Crystal record: TaNbRu4Ir2 (I4/mmm)

This crystal was built from TaRu2Ni (P4/mmm) by replacing 50% of the Ta by Nb in an ordered pattern, then replacing Ni by Ir.

The geometry is from r2SCAN (500 eV cutoff) under symmetry constraints. Values from PBEsol and the machine-learned potential SevenNet-0 follow a separate relaxation.

Computing times, on virtual CPUs of a shared AMD EPYC server
Method | k-points | One run
r2SCAN | 10×10×10 | 1.8 min on 1 CPU
PBEsol | 10×10×10 | 64 s on 1 CPU
r2SCAN (second run) | 10×10×10 | 57 s on 1 CPU
SevenNet-0 | n/a | under 1 s on 1 CPU
One run is the wall time to compute the 8-atom cell from scratch, at fixed geometry with those k-points, plus any analysis of its bands, orbitals and charges, which differs between methods.

The density of states is a broadened average over interpolated bands, and can be 20% or more from the value at the Fermi level itself.

Property | r2SCAN | PBEsol | SevenNet-0
Formation energy (eV/atom) | −0.393 | −0.357 | −0.375
Volume per atom (Å³) | 14.60 | 14.40 | 14.98
Bulk modulus (GPa) | n/a | 319 | 287
Density of states at E_F (states/eV per atom) | 0.90 | 0.92 | n/a
Shear modulus (GPa) | n/a | 169 | 53
Debye temperature from elasticity (K) | n/a | 453 | 259
Highest phonon at Γ (cm⁻¹) | 238 | 241 | 177

It has no band gap in r2SCAN, and the states at the Fermi level are mainly Ru d.

At 0 K, r2SCAN finds no imaginary vibration at the zone centre.

The crystal is tetragonal (I4/mmm). Its primitive cell in extended XYZ format, in Å:
8
Lattice="3.8784 0 3.8827 0 3.8784 3.8827 -3.8784 0 3.8827" pbc="T T T"
Ir -1.939 1.939 3.883
Ir 1.939 1.939 3.883
Ru 0 1.939 1.941
Ru 0 1.939 5.824
Ru 1.939 0 1.941
Ru -1.939 0 1.941
Nb 0 0 0
Ta 0 0 3.883